Orthorhombic Ga5N2P2As from first principles

The starting structure is that of GaP (F-43m), with 2/5 of the P replaced by N and 1/5 of the P replaced by As in one ordered arrangement.

Method
The geometry is from HSE06 (our DFT code, 420 eV cutoff) under symmetry constraints. Single-point runs followed with r2SCAN+SOC (our DFT code). Values from r2SCAN (our DFT code) follow a separate relaxation.

Computing times, on virtual CPUs of a shared AMD EPYC server
Method | k-points | One run
HSE06 (our DFT code) | 6×6×6 | 64 s on 6 CPUs
r2SCAN (our DFT code) | 6×6×6 | 1.7 min on 1 CPU
r2SCAN+SOC (our DFT code) | 6×6×6 | 1.8 min on 2 CPUs
HISS (our DFT code) | 4×4×4 | 85 s on 2 CPUs
One run is the wall time to compute the 10-atom cell from scratch, at fixed geometry with those k-points, plus any analysis of its bands, orbitals and charges, which differs between methods. Semilocal runs correct the energies, forces and stresses of HISS (our DFT code) for a coarse k-mesh, and a single run's time leaves them out.

The formation energy's elemental references include orthorhombic P.

Structure
data_Ga5N2P2As
_symmetry_space_group_name_H-M 'Imm2'
_symmetry_Int_Tables_number 44
_cell_length_a 3.653
_cell_length_b 3.654
_cell_length_c 24.984
_cell_angle_alpha 90
_cell_angle_beta 90
_cell_angle_gamma 90
loop_
_atom_site_label
_atom_site_fract_x
_atom_site_fract_y
_atom_site_fract_z
N1 0 0.5 0.2625
N2 0.5 0 0.3342
P1 0.5 0 0.1663
P2 0 0.5 0.0523
Ga1 0 0 0.9953
Ga2 0 0 0.6095
Ga3 0 0 0.2234
Ga4 0 0 0.7984
Ga5 0 0 0.3735
As1 0 0.5 0.4346

Stability
At 0 K, PBEsol in our DFT code finds no imaginary vibration at the zone centre.

Properties
Method | Band gap (eV) | Formation energy (eV/atom) | Volume per atom (Å³) | Harmonic-mean electron mass (m_e)
HSE06 | 1.26 | −0.293 | 16.67 | n/a
r2SCAN | 0.87 | −0.342 | 16.62 | 0.110
r2SCAN+SOC | 0.78 | n/a | n/a | 0.106

In HSE06 the gap is direct. Local-orbital LDA in the program CP2K disagrees on the band gap, giving 0.29 eV. The hybrid HISS in our DFT code disagrees on the band gap, giving 1.72 eV.